Relaxed structures: CdGeP2

In CdGeP2, one Ge atom in 8 was replaced by Fe, Ni or Zn. All runs used one cell of 32 atoms, in which the atoms and the lattice relaxed.

Fe substituting for Ge in CdGeP2 (I-42d), 1 in 8, relaxed in r2SCAN:
{"group": "I-4", "cell": {"a": 8.111, "c": 21.506}, "sites": [["Cd", "4e", 0, 0, 0.2527], ["Cd", "4f", 0, 0.5, 0.0016], ["Cd", "8g", 0.2454, 0.2515, 0.627], ["Fe", "2d", 0, 0.5, 0.75], ["Ge", "2a", 0, 0, 0], ["Ge", "2b", 0, 0, 0.5], ["Ge", "2c", 0, 0.5, 0.25], ["Ge", "8g", 0.2469, 0.7469, 0.6261], ["P", "8g", 0.0154, 0.2347, 0.9378], ["P", "8g", 0.0162, 0.2318, 0.4358], ["P", "8g", 0.0165, 0.7348, 0.188], ["P", "8g", 0.0192, 0.7164, 0.6922]]}

Fe substituting for Ge in CdGeP2 (I-42d), 1 in 8, relaxed in PBEsol:
{"group": "I-4", "cell": {"a": 8.044, "c": 21.488}, "sites": [["Cd", "4e", 0, 0, 0.2533], ["Cd", "4f", 0, 0.5, 0.0016], ["Cd", "8g", 0.2457, 0.2508, 0.627], ["Fe", "2d", 0, 0.5, 0.75], ["Ge", "2a", 0, 0, 0], ["Ge", "2b", 0, 0, 0.5], ["Ge", "2c", 0, 0.5, 0.25], ["Ge", "8g", 0.2458, 0.7465, 0.6264], ["P", "8g", 0.0132, 0.2367, 0.9377], ["P", "8g", 0.0148, 0.2338, 0.4358], ["P", "8g", 0.015, 0.7372, 0.1881], ["P", "8g", 0.0164, 0.7156, 0.6928]]}

Fe substituting for Ge in CdGeP2 (I-42d), 1 in 8, relaxed in r2SCAN+rVV10:
{"group": "I-4", "cell": {"a": 8.084, "c": 21.412}, "sites": [["Cd", "4e", 0, 0, 0.2529], ["Cd", "4f", 0, 0.5, 0.0017], ["Cd", "8g", 0.2452, 0.2515, 0.6271], ["Fe", "2d", 0, 0.5, 0.75], ["Ge", "2a", 0, 0, 0], ["Ge", "2b", 0, 0, 0.5], ["Ge", "2c", 0, 0.5, 0.25], ["Ge", "8g", 0.2469, 0.253, 0.8739], ["P", "8g", 0.0151, 0.2349, 0.9378], ["P", "8g", 0.0159, 0.2321, 0.4358], ["P", "8g", 0.0162, 0.7352, 0.188], ["P", "8g", 0.0193, 0.7165, 0.6922]]}

Ni substituting for Ge in CdGeP2 (I-42d), 1 in 8, spin-polarized, relaxed in r2SCAN:
{"group": "I-4", "cell": {"a": 8.09, "c": 21.686}, "sites": [["Cd", "4e", 0, 0, 0.2535], ["Cd", "4f", 0, 0.5, 0.5001], ["Cd", "8g", 0.247, 0.2494, 0.6265], ["Ge", "2a", 0, 0, 0], ["Ge", "2b", 0, 0, 0.5], ["Ge", "2c", 0, 0.5, 0.25], ["Ge", "8g", 0.2462, 0.7482, 0.6258], ["Ni", "2d", 0, 0.5, 0.75], ["P", "8g", 0.0151, 0.2336, 0.9373], ["P", "8g", 0.0165, 0.2338, 0.437], ["P", "8g", 0.0171, 0.7355, 0.1882], ["P", "8g", 0.0176, 0.719, 0.6899]]}

Ni substituting for Ge in CdGeP2 (I-42d), 1 in 8, spin-polarized, relaxed in PBEsol (doubtful):
{"group": "I-4", "cell": {"a": 8.051, "c": 21.476}, "sites": [["Cd", "4e", 0, 0, 0.2548], ["Cd", "4f", 0, 0.5, 0.0004], ["Cd", "8g", 0.2463, 0.2493, 0.6264], ["Ge", "2a", 0, 0, 0], ["Ge", "2b", 0, 0, 0.5], ["Ge", "2c", 0, 0.5, 0.25], ["Ge", "8g", 0.2449, 0.7484, 0.6275], ["Ni", "2d", 0, 0.5, 0.75], ["P", "8g", 0.0138, 0.7193, 0.6922], ["P", "8g", 0.0139, 0.738, 0.1885], ["P", "8g", 0.0144, 0.2362, 0.9369], ["P", "8g", 0.0155, 0.235, 0.4366]]}

Ni substituting for Ge in CdGeP2 (I-42d), 1 in 8, spin-polarized, relaxed in r2SCAN+rVV10:
{"group": "I-4", "cell": {"a": 8.065, "c": 21.581}, "sites": [["Cd", "4e", 0, 0, 0.2538], ["Cd", "4f", 0, 0.5, 0.5001], ["Cd", "8g", 0.2469, 0.2493, 0.6265], ["Ge", "2a", 0, 0, 0], ["Ge", "2b", 0, 0, 0.5], ["Ge", "2c", 0, 0.5, 0.25], ["Ge", "8g", 0.2463, 0.7483, 0.6259], ["Ni", "2d", 0, 0.5, 0.75], ["P", "8g", 0.015, 0.2338, 0.9372], ["P", "8g", 0.0164, 0.234, 0.437], ["P", "8g", 0.0167, 0.7359, 0.1882], ["P", "8g", 0.0174, 0.7192, 0.6901]]}

Zn substituting for Ge in CdGeP2 (I-42d), 1 in 8, relaxed in r2SCAN:
{"group": "I-4", "cell": {"a": 8.084, "c": 21.985}, "sites": [["Cd", "4e", 0, 0, 0.2526], ["Cd", "4f", 0, 0.5, 0.5037], ["Cd", "8g", 0.2464, 0.7514, 0.3748], ["Ge", "2a", 0, 0, 0], ["Ge", "2b", 0, 0, 0.5], ["Ge", "2c", 0, 0.5, 0.25], ["Ge", "8g", 0.2462, 0.2481, 0.3752], ["P", "8g", 0.0157, 0.238, 0.4397], ["P", "8g", 0.0162, 0.2312, 0.9362], ["P", "8g", 0.0166, 0.7348, 0.1879], ["P", "8g", 0.017, 0.732, 0.6856], ["Zn", "2d", 0, 0.5, 0.75]]}

Zn substituting for Ge in CdGeP2 (I-42d), 1 in 8, relaxed in PBEsol:
{"group": "I-4", "cell": {"a": 8.02, "c": 21.964}, "sites": [["Cd", "4e", 0, 0, 0.2528], ["Cd", "4f", 0, 0.5, 0.5038], ["Cd", "8g", 0.2456, 0.751, 0.3748], ["Ge", "2a", 0, 0, 0], ["Ge", "2b", 0, 0, 0.5], ["Ge", "2c", 0, 0.5, 0.25], ["Ge", "8g", 0.2467, 0.2476, 0.3748], ["P", "8g", 0.014, 0.233, 0.936], ["P", "8g", 0.0145, 0.7325, 0.6861], ["P", "8g", 0.0146, 0.2399, 0.4396], ["P", "8g", 0.0149, 0.7369, 0.188], ["Zn", "2d", 0, 0.5, 0.75]]}

Zn substituting for Ge in CdGeP2 (I-42d), 1 in 8, relaxed in r2SCAN+rVV10:
{"group": "I-4", "cell": {"a": 8.057, "c": 21.887}, "sites": [["Cd", "4e", 0, 0, 0.2526], ["Cd", "4f", 0, 0.5, 0.5039], ["Cd", "8g", 0.2463, 0.7512, 0.3748], ["Ge", "2a", 0, 0, 0], ["Ge", "2b", 0, 0, 0.5], ["Ge", "2c", 0, 0.5, 0.25], ["Ge", "8g", 0.2461, 0.2482, 0.375], ["P", "8g", 0.0156, 0.2383, 0.4397], ["P", "8g", 0.0162, 0.2312, 0.9361], ["P", "8g", 0.0163, 0.7351, 0.188], ["P", "8g", 0.0166, 0.7321, 0.6857], ["Zn", "2d", 0, 0.5, 0.75]]}
